Computed properties of HfSn3S8 (I-42m)

This crystal was derived from HfZr3O8 (I-42m; itself made from ZrO2 by substitution) by replacing O by S, then replacing Zr by Sn.

How was it computed?
The geometry is from PBE (420 eV cutoff) under symmetry constraints. Values from the machine-learned potential PET-OMat-S follow a separate relaxation.

Computing times, on virtual CPUs of a shared Intel Xeon (Granite Rapids) server
Method | k-points | One run
PBE | 7×7×7 | 2.1 min on 2 CPUs
r2SCAN | 7×7×7 | 88 s on 1 CPU
PET-OMat-S | n/a | under 1 s on 1 CPU
One run is the wall time to compute the 12-atom cell from scratch, at fixed geometry with those k-points, plus any analysis of its bands, orbitals and charges, which differs between methods.

A machine-learned potential finds that this structure, once disturbed, distorts and gains at least 10 meV per atom. The formation energy's elemental references include the S8 molecule.

Where are the atoms?
The crystal is tetragonal (I-42m). Its primitive cell in fractional coordinates:
a, b, c = 8.294, 8.294, 8.294 Å; α, β, γ = 136.51°, 136.51°, 63.2°
S 0.1563 0.6689 0
S 0.4565 0.8645 0
S 0.8437 0.8437 0.5126
S 0.5435 0.5435 0.408
S 0.6689 0.1563 0
S 0.8645 0.4565 0
S 0.3311 0.3311 0.4874
S 0.1355 0.1355 0.592
Sn 0.75 0.25 0.5
Sn 0 0 0
Sn 0.25 0.75 0.5
Hf 0.5 0.5 0

Hf has 8 S at 2.55 to 2.88 Å.

What is known of its stability?
At 0 K, PET-OMat-S finds a vibration that is very soft or unstable.

What does the calculation predict?
Property | PBE | PET-OMat-S
Formation energy (eV/atom) | −0.479 | −0.485
Volume per atom (Å³) | 22.24 | 22.23

It has no band gap in PBE.